Relaxed structures: Ni2CuSn

One point defect at a time was put into Ni2CuSn: Ni vacancy; Cu-on-Sn antisite. The perfect cell has 32 atoms. Its lattice was held, and the atoms relaxed.

A neutral Ni vacancy in Ni2CuSn (P4/mmm), 32-atom cell, relaxed in r2SCAN:
{"group": "Immm", "cell": {"a": 7.579, "b": 7.579, "c": 14.425}, "sites": [["Cu", "8m", 0.2474, 0.5, 0.3744], ["Cu", "8m", 0.2494, 0.5, 0.1255], ["Ni", "2b", 0, 0.5, 0.5], ["Ni", "2c", 0, 0, 0.5], ["Ni", "2d", 0, 0.5, 0], ["Ni", "4i", 0, 0, 0.248], ["Ni", "4j", 0, 0.5, 0.2462], ["Ni", "8k", 0.25, 0.25, 0.25], ["Ni", "8n", 0.2459, 0.2448, 0.5], ["Sn", "8l", 0, 0.2433, 0.1209], ["Sn", "8l", 0, 0.2499, 0.374]]}

A neutral Ni vacancy in Ni2CuSn (P4/mmm), 32-atom cell, relaxed in PBEsol:
{"group": "Immm", "cell": {"a": 7.546, "b": 7.546, "c": 14.395}, "sites": [["Cu", "8m", 0.2472, 0.5, 0.3745], ["Cu", "8m", 0.2492, 0.5, 0.1254], ["Ni", "2b", 0, 0.5, 0.5], ["Ni", "2c", 0, 0, 0.5], ["Ni", "2d", 0, 0.5, 0], ["Ni", "4i", 0, 0, 0.248], ["Ni", "4j", 0, 0.5, 0.2461], ["Ni", "8k", 0.25, 0.25, 0.25], ["Ni", "8n", 0.2454, 0.245, 0.5], ["Sn", "8l", 0, 0.2427, 0.1206], ["Sn", "8l", 0, 0.2498, 0.3738]]}

A neutral Cu-on-Sn antisite in Ni2CuSn (P4/mmm), 32-atom cell, relaxed in r2SCAN:
{"group": "I4/mmm", "cell": {"a": 7.579, "c": 14.425}, "sites": [["Cu", "2b", 0, 0, 0.5], ["Cu", "8f", 0.25, 0.25, 0.25], ["Cu", "8h", 0.2417, 0.2417, 0.5], ["Ni", "16n", 0, 0.246, 0.3772], ["Ni", "16n", 0, 0.2491, 0.1246], ["Sn", "2a", 0, 0, 0], ["Sn", "4c", 0, 0.5, 0], ["Sn", "4d", 0, 0.5, 0.25], ["Sn", "4e", 0, 0, 0.2516]]}

A neutral Cu-on-Sn antisite in Ni2CuSn (P4/mmm), 32-atom cell, relaxed in PBEsol:
{"group": "I4/mmm", "cell": {"a": 7.546, "c": 14.395}, "sites": [["Cu", "2b", 0, 0, 0.5], ["Cu", "8f", 0.25, 0.25, 0.25], ["Cu", "8h", 0.2419, 0.2419, 0.5], ["Ni", "16n", 0, 0.2457, 0.3772], ["Ni", "16n", 0, 0.2492, 0.1246], ["Sn", "2a", 0, 0, 0], ["Sn", "4c", 0, 0.5, 0], ["Sn", "4d", 0, 0.5, 0.25], ["Sn", "4e", 0, 0, 0.2514]]}
